Computed properties of PtRhAl2 (Pmm2)

PtRhAl2 was modelled from PtAgAl2 (Pmm2; itself made from AgAl by substitution) by replacing Ag by Rh.

PBEsol: plane-wave DFT, gave the structure
MACE-MPA-0: machine-learned potential, relaxed for itself

Computing times, on virtual CPUs of a shared Intel Xeon (Granite Rapids) server
Method | k-points | One run
PBEsol | 13×9×8 | 57 s on 1 CPU
r2SCAN | 13×9×8 | 2.3 min on 1 CPU
MACE-MPA-0 | n/a | under 1 s on 1 CPU
One run is the wall time to compute the 4-atom cell from scratch, at fixed geometry with those k-points, plus any analysis of its bands, orbitals and charges, which differs between methods.

The plasma energy is the unscreened one, from the bands' slopes on the Fermi surface, which was sampled on a fine grid of its own, and not on the k-mesh. It is not the plasmon's energy, which is shifted by transitions between bands. Among metals that have been measured, Drude fits to optical data mostly come within 10% of such values for simple and noble metals. They are up to about 40% lower for transition metals and their compounds, and lower still for strongly correlated ones. The mean over directions is a root mean square. Spin-orbit coupling can matter with Pt: in tests on metals with 5d elements, it lowered the plasma energy by 5% typically and 17% at most. The resistivity is only the part that phonons cause in a perfect, ordered crystal, by the Boltzmann equation with harmonic phonons and no thermal expansion. In tests, half of 39 compounds measured 1.2 to 2 times PBEsol's, in part from their defects. A third measured more, carbides often several times as much, and a few somewhat less. Spin-orbit coupling is left out, and can matter with Pt: in tests with Ta, W, Re, Ir and Pt, leaving it out put the resistivity 4 to 36% low. The mean over directions is the inverse of the mean conductivity, and is near a polycrystal's value.

The crystal is orthorhombic (Pmm2). Its primitive cell in fractional coordinates:
a, b, c = 2.948, 3.852, 5.05 Å; α, β, γ = 90°, 90°, 90°
Al 0.5 0.5 0.9923
Al 0 0.5 0.5066
Rh 0 0 0.8343
Pt 0.5 0 0.3334

Formation energy (eV/atom): PBEsol gives −0.817, MACE-MPA-0 gives −0.837
Volume per atom (Å³): PBEsol gives 14.34, MACE-MPA-0 gives 14.58
Resistivity from phonons at 300 K (mean over directions), in μΩ cm: PBEsol gives 9.34
Drude plasma energy (mean over directions), in eV: PBEsol gives 6.76

It has no band gap in PBEsol.

At 0 K, PBEsol finds no imaginary vibration in a supercell of 72 atoms.